Relaxed structures: ZrNb3Si2Ge2

Biaxial strain was applied to ZrNb3Si2Ge2 in the (001) plane. Positive strain is tensile. Indices refer to the conventional cell of the ordered crystal (Pmm2). The atoms and the rest of the lattice relaxed, so that the only stress is the imposed one.

ZrNb3Si2Ge2 (Pmm2), -1.6% biaxial strain in the (001) plane, relaxed in PBEsol (VASP):
{"group": "Pmm2", "cell": {"a": 3.547, "b": 7.562, "c": 4.869}, "sites": [["Ge", "2h", 0.5, 0.2439, 0.0154], ["Nb", "1a", 0, 0, 0.0909], ["Nb", "1c", 0.5, 0, 0.5817], ["Nb", "1d", 0.5, 0.5, 0.5798], ["Si", "2g", 0, 0.2483, 0.5212], ["Zr", "1b", 0, 0.5, 0.0802]]}

ZrNb3Si2Ge2 (Pmm2), -0.8% biaxial strain in the (001) plane, relaxed in PBEsol (VASP):
{"group": "Pmm2", "cell": {"a": 3.576, "b": 7.624, "c": 4.819}, "sites": [["Ge", "2h", 0.5, 0.244, 0.0214], ["Nb", "1a", 0, 0, 0.0844], ["Nb", "1c", 0.5, 0, 0.5775], ["Nb", "1d", 0.5, 0.5, 0.575], ["Si", "2g", 0, 0.248, 0.5256], ["Zr", "1b", 0, 0.5, 0.0751]]}

ZrNb3Si2Ge2 (Pmm2), +0.8% biaxial strain in the (001) plane, relaxed in PBEsol (VASP):
{"group": "Pmm2", "cell": {"a": 3.634, "b": 7.746, "c": 4.732}, "sites": [["Ge", "2h", 0.5, 0.2442, 0.0345], ["Nb", "1a", 0, 0, 0.0702], ["Nb", "1c", 0.5, 0, 0.5667], ["Nb", "1d", 0.5, 0.5, 0.5641], ["Si", "2g", 0, 0.2474, 0.5359], ["Zr", "1b", 0, 0.5, 0.0642]]}

ZrNb3Si2Ge2 (Pmm2), +1.6% biaxial strain in the (001) plane, relaxed in PBEsol (VASP):
{"group": "Pmm2", "cell": {"a": 3.663, "b": 7.808, "c": 4.689}, "sites": [["Ge", "2h", 0.5, 0.2442, 0.0445], ["Nb", "1a", 0, 0, 0.059], ["Nb", "1c", 0.5, 0, 0.5578], ["Nb", "1d", 0.5, 0.5, 0.556], ["Si", "2g", 0, 0.2471, 0.5441], ["Zr", "1b", 0, 0.5, 0.0559]]}

ZrNb3Si2Ge2 (Pmm2), +1.6% biaxial strain in the (001) plane, other dimensions held, relaxed in PBEsol (VASP):
{"group": "Pmm2", "cell": {"a": 3.663, "b": 7.808, "c": 4.773}, "sites": [["Ge", "2h", 0.5, 0.2438, 0.0305], ["Nb", "1a", 0, 0, 0.0758], ["Nb", "1c", 0.5, 0, 0.5712], ["Nb", "1d", 0.5, 0.5, 0.5677], ["Si", "2g", 0, 0.2473, 0.5313], ["Zr", "1b", 0, 0.5, 0.0678]]}
